Computed properties of PtRu3SiGe3 (Pm)

This crystal was derived from PtNi3SiGe3 (Pm; itself made from NiGe by substitution) by replacing Ni by Ru.

The DFT code relaxed the cell in PBE, with the DFT code's soft PAW datasets, plane waves to 420 eV, Gaussian smearing of 0.1 eV. A copy was also relaxed with the machine-learned potential SevenNet-l3i5.

Computing times, on virtual CPUs of a shared Intel Xeon (Granite Rapids) server
Method | k-points | One run
PBE | 6×10×6 | 3 min on 1 CPU
r2SCAN | 6×10×6 | 3.5 min on 4 CPUs
SevenNet-l3i5 | n/a | under 1 s on 1 CPU
One run is the wall time to compute the 8-atom cell from scratch, at fixed geometry with those k-points, plus any analysis of its bands, orbitals and charges, which differs between methods.

The cell's proportions changed by 24% as it relaxed. The density of states is a broadened average over interpolated bands, and can be 20% or more from the value at the Fermi level itself.

data_PtRu3SiGe3
_symmetry_space_group_name_H-M 'Pm'
_symmetry_Int_Tables_number 6
_cell_length_a 5.87
_cell_length_b 3.14
_cell_length_c 6.54
_cell_angle_alpha 90
_cell_angle_beta 90.82
_cell_angle_gamma 90
loop_
_atom_site_label
_atom_site_fract_x
_atom_site_fract_y
_atom_site_fract_z
Si1 0.694 0 0.0652
Ru1 0.4985 0.5 0.29
Ru2 0.9982 0 0.807
Ru3 0.9874 0.5 0.1933
Ge1 0.3035 0.5 0.9483
Ge2 0.1947 0 0.4374
Ge3 0.8163 0.5 0.5501
Pt1 0.5074 0 0.7087

Property | PBE | SevenNet-l3i5
Formation energy (eV/atom) | −0.369 | −0.399
Volume per atom (Å³) | 15.07 | 15.10
Bulk modulus (GPa) | n/a | 175
Density of states at E_F (states/eV per atom) | 0.48 | n/a

It has no band gap in PBE, and the states at the Fermi level are mainly Ru d.

At 0 K, SevenNet-l3i5 finds no imaginary vibration in a supercell of 16 atoms.